Computed properties of Cd6MgZnS8 (Pm)

This crystal was derived from Cd3ZnS4 (R3m; itself made from CdS by substitution) by replacing 50% of the Zn by Mg in an ordered pattern.

Method
The geometry is from PBEsol (VASP, 450 eV cutoff) under symmetry constraints. Single-point runs followed with G0W0@HSE06 (VASP).

Computing times, on virtual CPUs of a shared AMD EPYC server
Method | k-points | One run
PBEsol (VASP) | 6×4×2 | 5.5 min on 2 CPUs
TASK (VASP) | 6×4×2 | 13 min on 8 CPUs
r2SCAN (VASP) | 6×4×2 | 3.7 min on 8 CPUs
HSE06 (VASP) | 4×2×1 | 3.4 min on 12 CPUs
PBE0 (VASP) | 4×2×1 | 3.1 min on 12 CPUs
G0W0@HSE06 (VASP) | 2×2×1 | 48 min on 16 CPUs
evGW0@PBEsol (VASP) | 2×2×1 | 30 min on 16 CPUs
One run is the wall time to compute the 16-atom cell from scratch, at fixed geometry with those k-points, plus any analysis of its bands, orbitals and charges, which differs between methods.

The G0W0@HSE06 gap is rough, as its basis and k-mesh aren't fully converged. The formation energy's elemental references include the S8 molecule.

Structure
The crystal is monoclinic (Pm). Its primitive cell in extended XYZ format, in Å:
16
Lattice="-2.031 -3.5179 0 -6.1023 3.5232 -0.0023 2.0303 -1.1722 -13.2993" pbc="T T T"
S -0.067 0.039 -2.648
S -4.002 -0.035 -2.61
S -4.072 2.351 -5.724
S -2.032 -1.172 -5.646
S 0.002 -2.346 -9.098
S -2.036 1.176 -9.085
S -0.001 0 -12.487
S -4.07 0.004 -12.521
Mg -4.067 2.348 -3.3
Zn -2.041 -1.167 -3.317
Cd -0.012 0.007 -0.12
Cd -4.054 -0.005 -0.089
Cd -0.011 -2.339 -6.584
Cd -2.028 1.171 -6.562
Cd -0.005 0.003 -9.974
Cd -4.066 0.002 -9.995

Properties
Method | Band gap (eV) | Formation energy (eV/atom) | Volume per atom (Å³)
PBEsol | 1.24 | −0.730 | 23.79
G0W0@HSE06 | 2.68 | n/a | n/a

In PBEsol the gap is direct in this ordered cell; the valence edge is mainly S p; the conduction edge is mainly S s and Cd s. The self-consistent evGW0@PBEsol in the program VASP gives a band gap of 2.22 eV.

Stability
At 0 K, the machine-learned potential PET-OMat-S finds no imaginary vibration in a supercell of 32 atoms.